Relaxed structures: MgZnO2

In MgZnO2, one Mg atom in 8 was replaced by Li, Cu or Ga. All runs used one cell of 32 atoms, in which the atoms and the lattice relaxed.

Li substituting for Mg in MgZnO2 (P-6m2), 1 in 8, relaxed in PBEsol (VASP):
{"group": "P-6m2", "cell": {"a": 6.954, "c": 8.457}, "sites": [["Li", "1a", 0, 0, 0], ["Mg", "1b", 0, 0, 0.5], ["Mg", "3j", 0.001, 0.5005, 0], ["Mg", "3k", 0.0024, 0.5012, 0.5], ["O", "1e", "2/3", "1/3", 0], ["O", "1f", "2/3", "1/3", 0.5], ["O", "2g", 0, 0, 0.2578], ["O", "3j", 0.169, 0.3379, 0], ["O", "3k", 0.1673, 0.3347, 0.5], ["O", "6n", 0.5001, 0.0001, 0.2507], ["Zn", "2i", "2/3", "1/3", 0.25], ["Zn", "6n", 0.1636, 0.3272, 0.2436]]}

Cu substituting for Mg in MgZnO2 (P-6m2), 1 in 8, spin-polarized, relaxed in PBEsol (VASP):
{"group": "P-6m2", "cell": {"a": 6.973, "c": 8.5}, "sites": [["Cu", "1a", 0, 0, 0], ["Mg", "1b", 0, 0, 0.5], ["Mg", "3j", 0.5012, 0.0025, 0], ["Mg", "3k", 0.5, 0.0001, 0.5], ["O", "1e", "2/3", "1/3", 0], ["O", "1f", "2/3", "1/3", 0.5], ["O", "2g", 0, 0, 0.2404], ["O", "3j", 0.171, 0.3419, 0], ["O", "3k", 0.165, 0.3299, 0.5], ["O", "6n", 0.5003, 0.0005, 0.2513], ["Zn", "2i", "2/3", "1/3", 0.2508], ["Zn", "6n", 0.1673, 0.3347, 0.2471]]}

Ga substituting for Mg in MgZnO2 (P-6m2), 1 in 8, relaxed in PBEsol (VASP):
{"group": "P-6m2", "cell": {"a": 6.958, "c": 8.644}, "sites": [["Ga", "1a", 0, 0, 0], ["Mg", "1b", 0, 0, 0.5], ["Mg", "3j", 0.502, 0.0039, 0], ["Mg", "3k", 0.5008, 0.0015, 0.5], ["O", "1e", "2/3", "1/3", 0], ["O", "1f", "2/3", "1/3", 0.5], ["O", "2g", 0, 0, 0.2417], ["O", "3j", 0.1595, 0.319, 0], ["O", "3k", 0.1657, 0.3314, 0.5], ["O", "6n", 0.0012, 0.5006, 0.2478], ["Zn", "2i", "2/3", "1/3", 0.2502], ["Zn", "6n", 0.168, 0.336, 0.2542]]}
